Monoclinic Sc2CuAgSe4 from first principles

This crystal was built from ScCuSe2 (C2/m) by replacing 50% of the Cu by Ag in an ordered pattern.

Method
Structure relaxed by HSE06 in our DFT code. Relaxed separately: r2SCAN (our DFT code) and the machine-learned potential PET-OMat-S+D3(BJ).

Computing times, on virtual CPUs of a shared AMD EPYC server
Method | k-points | One run
HSE06 (our DFT code) | 7×5×7 | 86 s on 8 CPUs
r2SCAN (our DFT code) | 7×5×7 | 1.9 min on 1 CPU
r2SCAN+rVV10 (VASP) | 7×5×7 | not given
LMBJ (VASP) | 7×5×7 | not given
DD-RSH-CAM (our DFT code) | 4×3×4 | 85 s on 2 CPUs
PET-OMat-S+D3(BJ) | n/a | under 1 s on 1 CPU
One run is the wall time to compute the 8-atom cell from scratch, at fixed geometry with those k-points, plus any analysis of its bands, orbitals and charges, which differs between methods. One run of DD-RSH-CAM (our DFT code) leaves out the run for its permittivity.

Structure
The crystal is monoclinic (Cm). Its primitive cell in POSCAR format:
Sc2CuAgSe4
1.0
0 3.9473 0
-3.1752 0 6.0117
7.5588 -1.9736 0.103
Sc Ag Cu Se
2 1 1 4
Direct
0.2577 0.2642 0.5155
0.7436 0.7374 0.4872
0.045 0.3642 0.0901
0.95 0.6391 0.9
0.1357 0.8093 0.2714
0.8571 0.1862 0.7142
0.3671 0.7052 0.7343
0.6437 0.2943 0.2873

Sc has 6 Se at 2.68 to 2.79 Å.

Stability
At 0 K, HSE06 finds no imaginary vibration at the zone centre. Its HSE06 energy of mixing from ScCuSe2 and ScAgSe2 in the C2/m structure is +22 meV/atom.

Properties
Property | HSE06 | r2SCAN | PET-OMat-S+D3(BJ)
Band gap (eV) | 1.90 | 1.18 | n/a
Formation energy (eV/atom) | −1.295 | −1.260 | −1.067
Volume per atom (Å³) | 22.58 | 22.28 | 21.26
Bulk modulus (GPa) | n/a | n/a | 58
Harmonic-mean hole mass (m_e) | n/a | 0.39 | n/a
Shear modulus (GPa) | n/a | n/a | 22

Local-orbital vdW-DF in the program SIESTA disagrees on the volume per atom, giving 24.81 Å³. LMBJ in the program VASP disagrees on the harmonic-mean hole mass, giving 0.63 m_e.